Relaxed structures: La3CuSiS7

In La3CuSiS7, one S atom in 14 (site 2 of 3) was replaced by O, Te or Bi. All runs used one cell of 24 atoms, in which the atoms and the lattice relaxed.

O substituting for S (site 2 of 3) in La3CuSiS7 (P63), 1 in 14, relaxed in r2SCAN:
24
Lattice="-0.0534 0.0063 5.958 10.2349 0.026 -0.0953 5.1399 8.7365 -0.0379" pbc="T T T"
La 10.714 3.173 -0.049
La 7.645 6.733 -0.017
La 12.411 7.558 0.291
Si 5.117 2.943 0.5
S 5.325 0.958 1.315
S 3.261 3.667 1.32
S 6.658 4.094 1.399
S 10.208 5.841 1.383
O 13.498 7.972 2.34
Cu 15.329 8.745 2.454
S 10.497 2.202 2.738
S 6.859 7.361 2.81
La 7.68 1.718 2.921
La 4.494 5.784 2.934
La 2.963 1.189 3.032
Si 10.223 5.892 3.5
S 8.68 4.645 4.273
S 12.081 5.202 4.272
S 10.029 7.853 4.295
S 5.097 2.96 4.351
Cu 10.172 0.035 5.557
S 8.391 1.368 5.712
S 4.752 6.548 5.748
S 2.018 0.813 5.819

O substituting for S (site 2 of 3) in La3CuSiS7 (P63), 1 in 14, relaxed in PBEsol:
24
Lattice="-0.0515 0.0047 5.8574 10.1096 0.0274 -0.0915 5.0785 8.6087 -0.0384" pbc="T T T"
La 10.576 3.128 -0.054
La 7.554 6.635 -0.021
La 12.259 7.438 0.273
Si 5.055 2.905 0.473
S 5.253 0.915 1.281
S 3.193 3.63 1.288
S 10.075 5.751 1.312
S 6.597 4.052 1.383
O 13.336 7.871 2.325
Cu 5.051 8.596 2.526
S 10.375 2.197 2.722
S 6.799 7.24 2.79
La 7.589 1.68 2.87
La 4.449 5.694 2.881
La 2.926 1.181 2.975
Si 10.087 5.799 3.429
S 5.051 2.925 4.22
S 8.537 4.548 4.19
S 11.954 5.114 4.2
S 9.904 7.763 4.23
Cu 10.046 0.032 5.476
S 8.276 1.361 5.648
S 2.006 0.806 5.747
S 4.696 6.426 5.674

Te substituting for S (site 2 of 3) in La3CuSiS7 (P63), 1 in 14, relaxed in r2SCAN:
24
Lattice="0.0107 -0.0106 5.9468 10.3996 -0.0124 0.019 5.1891 9.0636 -0.0067" pbc="T T T"
La 10.965 3.193 0.015
La 7.655 6.974 0.015
Si 5.196 3.016 0.522
S 6.731 4.301 1.299
S 5.553 1.091 1.356
S 3.358 3.71 1.351
S 10.344 5.988 1.394
Cu 0.142 0.059 2.81
S 10.854 2.257 2.902
S 6.95 7.59 2.858
Te 13.377 8.257 2.913
La 3.101 1.111 2.971
La 7.954 2.272 2.984
La 4.743 5.714 3.013
Si 10.371 5.999 3.504
S 12.214 5.293 4.338
S 10.009 7.953 4.319
S 5.217 2.986 4.354
S 8.848 4.767 4.364
S 2.119 0.752 5.844
S 4.794 6.816 5.839
Cu 15.574 9.033 5.808
S 8.691 1.461 5.864
La 12.44 7.888 5.916

Te substituting for S (site 2 of 3) in La3CuSiS7 (P63), 1 in 14, relaxed in PBEsol:
24
Lattice="0.0095 -0.0083 5.8575 10.2445 -0.0152 0.0169 5.1091 8.9372 -0.0043" pbc="T T T"
La 10.789 3.147 0.014
La 7.544 6.884 0.014
Si 5.118 2.974 0.501
S 5.479 1.048 1.343
S 3.279 3.671 1.331
S 6.659 4.258 1.272
S 10.187 5.901 1.324
Cu 0.138 0.061 2.776
S 6.861 7.481 2.835
La 3.053 1.106 2.926
La 7.827 2.232 2.935
S 10.688 2.242 2.872
Te 13.158 8.128 2.886
La 4.678 5.633 2.965
Si 10.222 5.918 3.438
S 5.139 2.939 4.242
S 8.696 4.689 4.305
S 12.065 5.203 4.27
S 9.858 7.876 4.25
Cu 15.335 8.904 5.734
S 2.096 0.754 5.773
S 8.536 1.435 5.785
S 4.713 6.707 5.777
La 12.247 7.765 5.84

Bi substituting for S (site 2 of 3) in La3CuSiS7 (P63), 1 in 14, spin-polarized, relaxed in r2SCAN:
24
Lattice="0.032 0.0355 5.9567 10.4502 -0.066 0.0564 5.1677 9.0325 0.0827" pbc="T T T"
S 8.734 1.424 0.057
Si 5.205 2.988 0.552
S 6.749 4.267 1.329
S 5.579 1.076 1.394
S 3.364 3.693 1.37
S 10.333 5.937 1.453
Cu 0.201 0.061 2.947
S 6.974 7.554 2.949
La 3.138 1.12 2.985
S 10.916 2.212 3.001
La 4.771 5.691 3.03
Bi 13.376 8.198 2.987
La 7.997 2.286 3.064
Si 10.388 5.997 3.56
S 5.249 2.987 4.394
S 12.269 5.339 4.364
S 10.014 7.94 4.391
S 8.911 4.745 4.463
S 2.134 0.782 5.873
S 4.785 6.815 5.916
La 11.062 3.165 6.028
La 7.659 6.96 6.025
La 12.443 7.874 6.019
Cu 15.604 8.978 6.005

Bi substituting for S (site 2 of 3) in La3CuSiS7 (P63), 1 in 14, spin-polarized, relaxed in PBEsol:
24
Lattice="-0.0105 0.0255 5.8643 10.2562 -0.0186 -0.0182 5.1119 8.9557 0.03" pbc="T T T"
La 10.809 3.149 0.003
La 12.24 7.8 0.03
Si 5.116 2.975 0.494
S 6.655 4.275 1.247
S 3.277 3.676 1.324
S 10.174 5.913 1.326
S 5.498 1.062 1.356
Cu 0.163 0.089 2.762
S 6.861 7.504 2.838
La 3.066 1.12 2.924
La 7.839 2.289 2.949
S 10.702 2.267 2.863
La 4.69 5.635 2.946
Bi 13.114 8.15 2.947
Si 10.223 5.952 3.44
S 5.126 2.956 4.242
S 8.702 4.726 4.326
S 12.071 5.248 4.265
S 9.846 7.906 4.265
Cu 15.313 8.953 5.707
S 2.07 0.781 5.771
S 8.522 1.467 5.824
S 4.675 6.76 5.76
La 7.53 6.919 5.877
